Relaxed structures: CO2

The crystal structure of CO2 was changed from P6422 to P6222, rutile or P3221. The composition was held, and the atoms and the lattice relaxed within each structure's symmetry.

CO2 (P6422), unstable to distortion according to a learned potential, relaxed in PW91 (SIESTA):
{"group": "P6_422", "cell": {"a": 4.299, "c": 4.678}, "sites": [["C", "3c", 0, 0.5, "1/3"], ["O", "6j", 0.1877, 0.3754, 0.5]]}

CO2 (P6222), unstable to distortion according to a learned potential, relaxed in PW91 (SIESTA):
{"group": "P6_222", "cell": {"a": 4.299, "c": 4.678}, "sites": [["C", "3c", 0, 0.5, "2/3"], ["O", "6j", 0.1877, 0.3754, 0.5]]}

CO2 (P42/mnm), unstable to distortion according to a learned potential, relaxed in PBEsol (Quantum ESPRESSO):
{"group": "P4_2/mnm", "cell": {"a": 5.041, "c": 2.14}, "sites": [["C", "2a", 0, 0, 0], ["O", "4f", 0.1397, 0.8603, 0.5]]}

CO2 (P42/mnm), unstable to distortion according to a learned potential, relaxed in PW91 (SIESTA):
{"group": "P4_2/mnm", "cell": {"a": 5.213, "c": 2.161}, "sites": [["C", "2a", 0, 0, 0], ["O", "4f", 0.137, 0.863, 0.5]]}

CO2 (P3221), relaxed in r2SCAN (VASP):
{"group": "P3_221", "cell": {"a": 4.026, "c": 4.592}, "sites": [["C", "3a", 0, 0.4632, "1/3"], ["O", "6c", 0.105, 0.7127, 0.5709]]}

CO2 (P3221), relaxed in PW91 (SIESTA):
{"group": "P3_221", "cell": {"a": 4.064, "c": 4.634}, "sites": [["C", "3a", 0, 0.4634, "1/3"], ["O", "6c", 0.1031, 0.7127, 0.5723]]}
